Relaxed structures: Ga3PAs2

Films of Ga3PAs2 with (010) faces were cut to different thicknesses. Each has the bulk's composition, and bare surfaces. Indices refer to the conventional cell of the ordered crystal (Cc). On the cubic axes of the simpler crystal in which P and As aren't told apart, (010) is of the type {110}. The in-plane lattice was held at the bulk's, and all atoms relaxed.

Ga3PAs2 (Cc), relaxed in HSE06 (VASP):
{"group": "Cc", "cell": {"a": 6.862, "b": 11.889, "c": 6.86, "beta": 109.45}, "sites": [["As", "4a", 0.0415, 0.2485, 0.3752], ["As", "4a", 0.042, 0.4161, 0.8751], ["Ga", "4a", 0.4084, 0.0834, 0.9965], ["Ga", "4a", 0.4194, 0.255, 0.497], ["Ga", "4a", 0.4221, 0.4211, 0.0063], ["P", "4a", 0.0417, 0.082, 0.8749]]}

The (010) surface of Ga3PAs2 (Cc), 5.9 Å film, relaxed in HSE06 (VASP):
12
Lattice="6.8591 -0.0015 0 -2.2832 6.4702 0 0 0 17.0597" pbc="T T F"
As 3.208 2.988 6.287
P -1.326 6.197 6.385
Ga 3.043 0.638 6.886
Ga 5.368 3.925 6.886
Ga 0.031 0.383 8.503
As -0.027 2.85 8.53
As 2.261 6.085 8.53
Ga 2.319 3.617 8.556
Ga 3.08 0.691 10.174
Ga 5.331 3.873 10.174
P 3.245 2.961 10.675
As -1.363 6.223 10.773

The (010) surface of Ga3PAs2 (Cc), 5.9 Å film, relaxed in PBEsol (VASP):
12
Lattice="6.8353 0.0001 0 -2.2738 6.4477 0 0 0 17.0597" pbc="T T F"
As 3.188 2.985 6.282
P -1.328 6.181 6.376
Ga 3.026 0.639 6.899
Ga 5.346 3.918 6.899
Ga 0.049 0.368 8.5
As -0.017 2.834 8.53
As 2.264 6.058 8.53
Ga 2.33 3.592 8.56
Ga 3.065 0.694 10.161
Ga 5.307 3.863 10.16
P 3.227 2.957 10.684
As -1.367 6.209 10.778

The (010) surface of Ga3PAs2 (Cc), 5.9 Å film, relaxed in r2SCAN (VASP):
12
Lattice="6.8466 -0.0007 0 -2.2783 6.4575 0 0 0 17.0597" pbc="T T F"
As 3.202 2.982 6.281
P -1.323 6.185 6.392
Ga 3.038 0.639 6.885
Ga 5.357 3.917 6.885
Ga 0.032 0.381 8.508
As -0.026 2.845 8.53
As 2.258 6.073 8.53
Ga 2.316 3.61 8.552
Ga 3.073 0.689 10.175
Ga 5.322 3.867 10.175
P 3.239 2.956 10.668
As -1.36 6.211 10.778

The (010) surface of Ga3PAs2 (Cc), 11.8 Å film, relaxed in HSE06 (VASP):
24
Lattice="6.8591 -0.0015 0 -2.2832 6.4702 0 0 0 22.9831" pbc="T T F"
As 3.166 3.021 6.287
P -1.369 6.225 6.342
Ga 2.959 0.691 6.945
Ga 5.294 3.985 6.962
Ga -0.09 0.466 8.37
Ga 2.223 3.688 8.48
As 2.181 6.14 8.534
As -0.103 2.906 8.562
Ga 3.31 0.541 10.541
P 3.306 2.919 10.48
As -1.274 6.157 10.454
Ga -1.293 3.693 10.591
Ga -0.12 0.542 12.442
Ga 2.136 3.692 12.392
P -0.123 2.92 12.503
As 2.155 6.156 12.529
As 3.327 2.905 14.421
As -1.248 6.14 14.449
Ga -1.206 3.689 14.503
Ga 3.34 0.465 14.613
Ga 6.389 0.69 16.038
Ga 1.864 3.986 16.021
P 2.061 6.224 16.641
As -0.263 3.022 16.696

The (010) surface of Ga3PAs2 (Cc), 11.8 Å film, relaxed in PBEsol (VASP):
24
Lattice="6.8353 0.0001 0 -2.2738 6.4477 0 0 0 22.9831" pbc="T T F"
As 3.147 3.018 6.292
P -1.369 6.207 6.342
Ga 2.939 0.694 6.969
Ga 5.269 3.98 6.989
Ga -0.084 0.46 8.372
Ga 2.225 3.671 8.493
As 2.179 6.116 8.544
As -0.097 2.893 8.574
Ga 3.301 0.541 10.546
P 3.3 2.907 10.482
As -1.266 6.133 10.451
Ga -1.287 3.677 10.598
Ga -0.116 0.541 12.437
Ga 2.131 3.677 12.385
P -0.117 2.907 12.501
As 2.151 6.133 12.533
As 3.321 2.894 14.409
As -1.239 6.116 14.439
Ga -1.193 3.671 14.49
Ga 3.334 0.46 14.612
Ga 6.357 0.694 16.014
Ga 1.851 3.98 15.994
P 2.048 6.207 16.642
As -0.271 3.018 16.691

The (010) surface of Ga3PAs2 (Cc), 11.8 Å film, relaxed in r2SCAN (VASP):
24
Lattice="6.8466 -0.0007 0 -2.2783 6.4575 0 0 0 22.9831" pbc="T T F"
As 3.159 3.017 6.289
P -1.368 6.212 6.347
Ga 2.952 0.69 6.941
Ga 5.283 3.977 6.963
Ga -0.092 0.464 8.372
Ga 2.221 3.681 8.485
As 2.176 6.128 8.53
As -0.101 2.9 8.561
Ga 3.304 0.541 10.539
P 3.305 2.914 10.481
As -1.272 6.146 10.456
Ga -1.287 3.687 10.592
Ga -0.119 0.541 12.444
Ga 2.137 3.686 12.391
P -0.119 2.914 12.502
As 2.152 6.145 12.528
As 3.322 2.9 14.422
Ga -1.202 3.681 14.498
As -1.247 6.128 14.453
Ga 3.331 0.464 14.611
Ga 6.376 0.69 16.042
Ga 1.86 3.977 16.021
P 2.056 6.211 16.636
As -0.265 3.017 16.694

The (010) surface of Ga3PAs2 (Cc), 17.8 Å film, relaxed in HSE06 (VASP):
36
Lattice="6.8591 -0.0015 0 -2.2832 6.4702 0 0 0 28.9065" pbc="T T F"
As 3.141 3.038 6.275
P -1.395 6.243 6.337
Ga 2.937 0.707 6.93
Ga 5.27 4.001 6.942
Ga -0.111 0.481 8.371
As -0.125 2.922 8.537
Ga 2.201 3.703 8.472
As 2.159 6.155 8.518
Ga 3.285 0.559 10.518
P 3.282 2.937 10.475
As -1.299 6.175 10.463
Ga 5.542 3.709 10.558
Ga 2.116 3.704 12.4
Ga -0.136 0.557 12.469
P -0.139 2.931 12.458
As 2.147 6.163 12.492
As 3.282 2.936 14.428
Ga -1.262 3.727 14.39
Ga 3.309 0.491 14.517
As -1.289 6.171 14.479
As -0.141 2.929 16.415
Ga 2.152 3.792 16.438
P 2.149 6.166 16.448
Ga 6.687 0.468 16.506
Ga 3.254 0.474 18.349
As 3.272 2.94 18.444
Ga -1.286 3.795 18.388
P -1.289 6.172 18.431
Ga -0.087 0.469 20.434
As -0.129 2.92 20.388
As 2.163 6.156 20.369
Ga 2.177 3.715 20.535
Ga 2.982 0.767 21.964
Ga 5.225 3.941 21.977
P 3.176 3.008 22.569
As -1.43 6.273 22.631

The (010) surface of Ga3PAs2 (Cc), 17.8 Å film, relaxed in PBEsol (VASP):
36
Lattice="6.8353 0.0001 0 -2.2738 6.4477 0 0 0 28.9065" pbc="T T F"
As 3.118 3.036 6.295
P -1.397 6.228 6.35
Ga 2.914 0.712 6.971
Ga 5.242 3.998 6.982
Ga -0.106 0.476 8.388
Ga 2.203 3.686 8.502
As 2.156 6.131 8.541
As -0.119 2.911 8.559
Ga 3.276 0.559 10.534
P 3.276 2.924 10.492
As -1.292 6.152 10.473
Ga 5.524 3.695 10.574
Ga 2.109 3.689 12.404
Ga -0.132 0.557 12.475
P -0.134 2.919 12.464
As 2.145 6.139 12.503
As 3.274 2.924 14.426
Ga -1.255 3.712 14.384
Ga 3.3 0.488 14.522
As -1.28 6.148 14.48
As -0.136 2.915 16.403
Ga 2.149 3.781 16.431
P 2.147 6.143 16.442
Ga 6.664 0.465 16.503
Ga 3.243 0.471 18.332
As 3.263 2.929 18.434
Ga -1.279 3.783 18.372
P -1.279 6.148 18.415
As 2.161 6.134 20.347
Ga -0.078 0.462 20.404
As -0.125 2.907 20.366
Ga 2.175 3.699 20.519
Ga 2.961 0.774 21.925
Ga 5.195 3.936 21.936
P 3.157 3.004 22.556
As -1.436 6.26 22.611

The (010) surface of Ga3PAs2 (Cc), 17.8 Å film, relaxed in r2SCAN (VASP):
36
Lattice="6.8466 -0.0007 0 -2.2783 6.4575 0 0 0 28.9065" pbc="T T F"
As 3.131 3.035 6.291
P -1.393 6.233 6.355
Ga 2.928 0.71 6.946
Ga 5.257 3.996 6.956
Ga -0.109 0.48 8.387
As -0.124 2.917 8.548
Ga 2.199 3.697 8.491
As 2.157 6.144 8.528
Ga 3.28 0.558 10.526
P 3.278 2.929 10.486
As -1.294 6.162 10.473
Ga 5.532 3.701 10.569
Ga 2.111 3.696 12.404
Ga -0.134 0.556 12.473
P -0.137 2.924 12.464
As 2.146 6.15 12.497
As 3.278 2.929 14.427
Ga -1.26 3.719 14.39
Ga 3.303 0.49 14.517
As -1.284 6.158 14.48
As -0.138 2.921 16.41
Ga 2.15 3.785 16.433
P 2.147 6.152 16.442
Ga 6.674 0.467 16.503
Ga 3.248 0.472 18.337
As 3.268 2.932 18.434
Ga -1.282 3.787 18.38
P -1.284 6.158 18.421
Ga -0.085 0.468 20.416
As -0.127 2.915 20.379
As 2.16 6.145 20.358
Ga 2.175 3.708 20.519
Ga 2.973 0.767 21.95
Ga 5.212 3.938 21.96
P 3.17 3.004 22.551
As -1.431 6.265 22.616
